Relaxed structures: Sn4C3Ge

Films of Sn4C3Ge with (11-20) faces were cut to different thicknesses. Each has the bulk's composition, and bare surfaces. Indices refer to the conventional cell of the ordered crystal (P3m1). The in-plane lattice was held at the bulk's, and all atoms relaxed.

Sn4C3Ge (P3m1), relaxed in PBE:
{"group": "P3m1", "cell": {"a": 3.738, "c": 12.754}, "sites": [["C", "1a", 0, 0, 0.0008], ["C", "1b", "1/3", "2/3", 0.2279], ["C", "1c", "2/3", "1/3", 0.7721], ["Ge", "1a", 0, 0, 0.5086], ["Sn", "1a", 0, 0, 0.1744], ["Sn", "1a", 0, 0, 0.7196], ["Sn", "1b", "1/3", "2/3", 0.4013], ["Sn", "1c", "2/3", "1/3", 0.9473]]}

The (11-20) surface of Sn4C3Ge (P3m1), 3.8 Å film, relaxed in PBE:
16
Lattice="12.7803 0 0 0 6.4665 0 0 0 14.8783" pbc="T T F"
Ge 6.34 3.408 5.68
C 12.618 3.243 6.708
C 9.503 1.396 6.814
C 2.937 5.016 6.892
Sn 4.007 3.228 6.96
Sn 7.429 1.479 7.091
Sn 10.563 3.165 7.057
Sn 0.894 4.93 7.294
Sn 0.894 1.697 7.585
Sn 7.429 4.713 7.787
Sn 10.563 6.399 7.821
Sn 4.007 6.461 7.918
C 2.937 1.783 7.986
C 9.503 4.63 8.064
C 12.618 0.01 8.17
Ge 6.34 0.175 9.198

The (11-20) surface of Sn4C3Ge (P3m1), 5.6 Å film, relaxed in PBE:
24
Lattice="12.7803 0 0 0 6.4665 0 0 0 16.7565" pbc="T T F"
Ge 6.268 3.843 5.91
Sn 7.639 1.471 6.255
Sn 3.606 3.02 6.582
Sn 10.549 3.464 6.611
Sn 0.636 5.182 6.566
C 9.679 1.491 6.882
C 12.708 3.288 7.714
C 2.716 4.797 7.697
Ge 6.752 0.028 8.378
Sn 10.406 0.104 8.378
Sn 1.032 1.469 8.378
C 3.142 1.763 8.378
Sn 7.522 3.966 8.378
C 9.674 4.498 8.378
C 12.577 6.251 8.378
Sn 4.167 6.408 8.378
C 12.708 3.288 9.042
C 2.716 4.797 9.06
C 9.679 1.491 9.875
Sn 10.549 3.464 10.146
Sn 3.606 3.02 10.175
Sn 0.636 5.182 10.191
Sn 7.639 1.471 10.501
Ge 6.268 3.843 10.846

The (11-20) surface of Sn4C3Ge (P3m1), 7.5 Å film, relaxed in PBE:
32
Lattice="12.7803 0 0 0 6.4665 0 0 0 18.6348" pbc="T T F"
Ge 6.378 3.646 5.519
Sn 7.556 1.408 6.454
C 12.775 3.157 6.541
C 9.633 1.225 6.778
Sn 3.893 3.335 6.762
Sn 10.688 3.052 6.855
C 2.863 5.191 6.876
Sn 0.792 5.09 6.982
Sn 7.486 4.155 8.067
Ge 6.354 0.032 8.344
Sn 0.719 2.084 8.325
C 2.972 2.095 8.341
C 9.707 4.347 8.321
C 12.679 0 8.441
Sn 3.674 6.455 8.4
Sn 10.412 6.462 8.381
Sn 3.674 3.222 10.235
C 12.679 3.233 10.194
C 9.707 1.113 10.313
Sn 10.412 3.229 10.254
Ge 6.354 3.265 10.291
Sn 0.719 5.317 10.31
C 2.972 5.328 10.294
Sn 7.486 0.922 10.568
Sn 0.792 1.857 11.653
C 2.863 1.957 11.759
Sn 10.688 6.285 11.78
Sn 3.893 0.102 11.873
C 9.633 4.458 11.857
C 12.775 6.39 12.093
Sn 7.556 4.641 12.181
Ge 6.378 0.413 13.116

The (11-20) surface of Sn4C3Ge (P3m1), 9.4 Å film, relaxed in PBE:
40
Lattice="12.7803 0 0 0 6.4665 0 0 0 20.513" pbc="T T F"
Ge 6.394 3.711 5.543
Sn 7.617 1.38 6.244
C 0.012 3.152 6.558
C 9.66 1.196 6.745
Sn 3.875 3.36 6.782
Sn 10.71 3.017 6.871
C 2.847 5.211 6.877
Sn 0.792 5.094 6.983
Ge 6.35 0.034 8.105
Sn 7.5 4.141 8.065
C 12.675 0.021 8.445
Sn 0.7 2.118 8.41
C 2.959 2.113 8.415
C 9.728 4.324 8.377
Sn 3.674 6.464 8.416
Sn 10.424 6.458 8.391
Sn 7.536 0.956 10.257
C 9.759 1.05 10.257
Sn 10.453 3.2 10.257
C 12.73 3.211 10.257
Sn 3.624 3.264 10.257
Ge 6.328 3.281 10.257
Sn 0.678 5.367 10.257
C 2.947 5.412 10.257
C 12.675 0.021 12.068
Sn 0.7 2.118 12.103
C 2.959 2.113 12.098
C 9.728 4.324 12.136
Sn 3.674 6.464 12.097
Sn 10.424 6.458 12.122
Ge 6.35 0.034 12.408
Sn 7.5 4.141 12.448
Sn 0.792 5.094 13.53
Sn 10.71 3.017 13.642
C 2.847 5.211 13.636
Sn 3.875 3.36 13.731
C 9.66 1.196 13.768
C 0.012 3.152 13.955
Sn 7.617 1.38 14.269
Ge 6.394 3.711 14.97
